Tetragonal HfMo2VC4 from first principles

HfMo2VC4 was modelled from HfTa2VC4 (P4/mmm; itself made from TaC by substitution) by replacing Ta by Mo.

How was it computed?
Structure relaxed by r2SCAN in our DFT code. Also run on that structure: the hybrid HSE06 (our DFT code). Relaxed separately: PBEsol (our DFT code) and the machine-learned potential PET-MAD-S 1.6.

Computing times, on virtual CPUs of a shared Intel Xeon server
Method | k-points | One run
r2SCAN (our DFT code) | 9×9×9 | 64 s on 1 CPU
r2SCAN (VASP) | 9×9×9 | not given
PBEsol (our DFT code) | 9×9×9 | 43 s on 1 CPU
TM (VASP) | 9×9×9 | not given
r2SCAN+SOC (our DFT code) | 9×9×9 | 2.3 min on 1 CPU
HSE06 (our DFT code) | 7×7×7 | 65 s on 4 CPUs
HISS (our DFT code) | 7×7×7 | 88 s on 4 CPUs
PET-MAD-S 1.6 | n/a | under 1 s on 1 CPU
PBEsol+DMFT (w2dynamics) | 12×10×10 | not given
One run is the wall time to compute the 8-atom cell from scratch, at fixed geometry with those k-points, plus any analysis of its bands, orbitals and charges, which differs between methods. DMFT's k-points and times are for primitive cells, which can have fewer atoms, and one run covers its bands and all the iterations of its loop.

The formation energy's elemental references include diamond-cubic C. HSE06 tends to make a metal's bands too wide and its moments too large, so a GGA is often nearer to measurement. The density of states is a broadened average over interpolated bands, and can be 20% or more from the value at the Fermi level itself.

What does the calculation predict?
Property | r2SCAN | HSE06 | PBEsol | PET-MAD-S 1.6
Formation energy (eV/atom) | −0.332 | n/a | −0.300 | −0.331
Volume per atom (Å³) | 10.52 | n/a | 10.30 | 10.46
Bulk modulus (GPa) | n/a | n/a | 317 | 284
Density of states at E_F (states/eV per atom) | 0.46 | 0.35 | 0.46 | n/a
Shear modulus (GPa) | n/a | n/a | 199 | 122
Debye temperature from elasticity (K) | n/a | n/a | 696 | 550
Highest phonon at Γ (cm⁻¹) | n/a | n/a | 737 | 709

It has no band gap in r2SCAN, and the states at the Fermi level are mainly Mo d and V d. It has none in HSE06 or HISS either. Dynamical mean-field theory (PBEsol+DMFT in w2dynamics; U = 3.2 eV and J = 0.53 eV on Mo d; U = 4.9 eV and J = 0.64 eV on V d) describes the paramagnet at 600 K. Such results depend on U and J. The paramagnet is a Fermi liquid. It has a mass enhancement of 1.2 and no large unscreened d moment.

What is known of its stability?
At 0 K, PBEsol finds no imaginary vibration at the zone centre, though PET-MAD-S 1.6 finds it unstable, with imaginary vibration at the zone centre (down to 176i cm⁻¹).

Where are the atoms?
The crystal is tetragonal (P4/mmm). Its primitive cell in POSCAR format:
HfMo2VC4
1.0
4.3823 0 0
0 4.3823 0
0 0 4.3809
C V Hf Mo
4 1 1 2
Direct
0.5 0 0.5
0.5 0.5 0
0 0.5 0.5
0 0 0
0.5 0.5 0.5
0 0 0.5
0 0.5 0
0.5 0 0